Relaxed structures: SnGeSi2O8

Biaxial strain was applied to SnGeSi2O8 in the (001) plane. Positive strain is tensile. Indices refer to the conventional cell of the ordered crystal (Pm). The atoms and the rest of the lattice relaxed, so that the only stress is the imposed one.

SnGeSi2O8 (Pm), -2% biaxial strain in the (001) plane, relaxed in PBEsol (VASP):
{"group": "Pm", "cell": {"a": 4.275, "b": 2.813, "c": 9.083, "beta": 90.06}, "sites": [["Ge", "1a", 0.0013, 0, 0.4807], ["O", "1a", 0.2592, 0, 0.8647], ["O", "1a", 0.3095, 0, 0.3287], ["O", "1a", 0.7019, 0, 0.1583], ["O", "1a", 0.7327, 0, 0.6504], ["O", "1b", 0.2034, 0.5, 0.1029], ["O", "1b", 0.2069, 0.5, 0.572], ["O", "1b", 0.7848, 0.5, 0.3897], ["O", "1b", 0.8062, 0.5, 0.9342], ["Si", "1a", 0.997, 0, 0.018], ["Si", "1b", 0.4997, 0.5, 0.2432], ["Sn", "1b", 0.4976, 0.5, 0.7572]]}

SnGeSi2O8 (Pm), -1% biaxial strain in the (001) plane, relaxed in PBEsol (VASP):
{"group": "Pm", "cell": {"a": 4.319, "b": 2.841, "c": 8.989, "beta": 90.01}, "sites": [["Ge", "1a", 0.0006, 0, 0.5192], ["O", "1a", 0.2647, 0, 0.1337], ["O", "1a", 0.3141, 0, 0.6691], ["O", "1a", 0.6987, 0, 0.8438], ["O", "1a", 0.7253, 0, 0.3518], ["O", "1b", 0.1994, 0.5, 0.4256], ["O", "1b", 0.2007, 0.5, 0.8951], ["O", "1b", 0.7885, 0.5, 0.6122], ["O", "1b", 0.8126, 0.5, 0.0681], ["Si", "1a", 0.9978, 0, 0.9822], ["Si", "1b", 0.5, 0.5, 0.7566], ["Sn", "1b", 0.4976, 0.5, 0.2427]]}

SnGeSi2O8 (Pm), +1% biaxial strain in the (001) plane, relaxed in PBEsol (VASP):
{"group": "Pm", "cell": {"a": 4.406, "b": 2.899, "c": 8.8, "beta": 90.17}, "sites": [["Ge", "1a", 0.9992, 0, 0.5189], ["O", "1a", 0.2745, 0, 0.1307], ["O", "1a", 0.3218, 0, 0.6649], ["O", "1a", 0.6939, 0, 0.8476], ["O", "1a", 0.7115, 0, 0.3561], ["O", "1b", 0.1851, 0.5, 0.4207], ["O", "1b", 0.197, 0.5, 0.8916], ["O", "1b", 0.7943, 0.5, 0.6155], ["O", "1b", 0.8245, 0.5, 0.0726], ["Si", "1a", 0.9997, 0, 0.9825], ["Si", "1b", 0.5007, 0.5, 0.7563], ["Sn", "1b", 0.4977, 0.5, 0.2427]]}

SnGeSi2O8 (Pm), +2% biaxial strain in the (001) plane, relaxed in PBEsol (VASP):
{"group": "Pm", "cell": {"a": 4.45, "b": 2.928, "c": 8.708, "beta": 90.24}, "sites": [["Ge", "1a", 0.9986, 0, 0.5187], ["O", "1a", 0.2779, 0, 0.1298], ["O", "1a", 0.3247, 0, 0.6631], ["O", "1a", 0.6925, 0, 0.8491], ["O", "1a", 0.7063, 0, 0.3577], ["O", "1b", 0.1795, 0.5, 0.4187], ["O", "1b", 0.1961, 0.5, 0.8902], ["O", "1b", 0.7961, 0.5, 0.6166], ["O", "1b", 0.8292, 0.5, 0.0745], ["Si", "1a", 0.0004, 0, 0.9828], ["Si", "1b", 0.501, 0.5, 0.7561], ["Sn", "1b", 0.4977, 0.5, 0.2428]]}

SnGeSi2O8 (Pm), +2% biaxial strain in the (001) plane, other dimensions held, relaxed in PBEsol (VASP):
{"group": "Pm", "cell": {"a": 4.45, "b": 2.928, "c": 8.894, "beta": 90.09}, "sites": [["Ge", "1a", 0.9988, 0, 0.519], ["O", "1a", 0.2758, 0, 0.1309], ["O", "1a", 0.3226, 0, 0.6655], ["O", "1a", 0.6949, 0, 0.8474], ["O", "1a", 0.7081, 0, 0.3556], ["O", "1b", 0.1821, 0.5, 0.421], ["O", "1b", 0.1982, 0.5, 0.8919], ["O", "1b", 0.7942, 0.5, 0.6153], ["O", "1b", 0.8264, 0.5, 0.0721], ["Si", "1a", 0.0003, 0, 0.9825], ["Si", "1b", 0.501, 0.5, 0.7564], ["Sn", "1b", 0.4976, 0.5, 0.2424]]}
